Relaxed structures: PdNi2

Biaxial strain was applied to PdNi2 in the (010) plane. Positive strain is tensile. Indices refer to the conventional cell of the ordered crystal (C2/c). On the cubic axes of the simpler crystal in which Ni and Pd aren't told apart, (010) is of the type {110}. The atoms and the rest of the lattice relaxed, so that the only stress is the imposed one.

PdNi2 (C2/c), -1.6% biaxial strain in the (010) plane, spin-polarized, relaxed in PBEsol (Quantum ESPRESSO):
{"group": "C2/c", "cell": {"a": 4.381, "b": 7.787, "c": 4.387, "beta": 109.98}, "sites": [["Ni", "4e", 0, 0.2531, 0.75], ["Ni", "4e", 0, 0.4191, 0.25], ["Pd", "4e", 0, 0.0914, 0.25]]}

PdNi2 (C2/c), -0.8% biaxial strain in the (010) plane, spin-polarized, relaxed in PBEsol (Quantum ESPRESSO):
{"group": "C2/c", "cell": {"a": 4.417, "b": 7.724, "c": 4.423, "beta": 109.98}, "sites": [["Ni", "4e", 0, 0.2533, 0.75], ["Ni", "4e", 0, 0.4199, 0.25], ["Pd", "4e", 0, 0.0913, 0.25]]}

PdNi2 (C2/c), +0.8% biaxial strain in the (010) plane, spin-polarized, relaxed in PBEsol (Quantum ESPRESSO):
{"group": "C2/c", "cell": {"a": 4.488, "b": 7.62, "c": 4.494, "beta": 109.98}, "sites": [["Ni", "4e", 0, 0.2535, 0.75], ["Ni", "4e", 0, 0.4212, 0.25], ["Pd", "4e", 0, 0.091, 0.25]]}

PdNi2 (C2/c), +1.6% biaxial strain in the (010) plane, spin-polarized, relaxed in PBEsol (Quantum ESPRESSO):
{"group": "C2/c", "cell": {"a": 4.524, "b": 7.579, "c": 4.53, "beta": 109.98}, "sites": [["Ni", "4e", 0, 0.2536, 0.75], ["Ni", "4e", 0, 0.4218, 0.25], ["Pd", "4e", 0, 0.0909, 0.25]]}

PdNi2 (C2/c), +1.6% biaxial strain in the (010) plane, other dimensions held, spin-polarized, relaxed in PBEsol (Quantum ESPRESSO):
{"group": "C2/c", "cell": {"a": 4.524, "b": 7.671, "c": 4.53, "beta": 109.98}, "sites": [["Ni", "4e", 0, 0.2536, 0.75], ["Ni", "4e", 0, 0.4213, 0.25], ["Pd", "4e", 0, 0.091, 0.25]]}
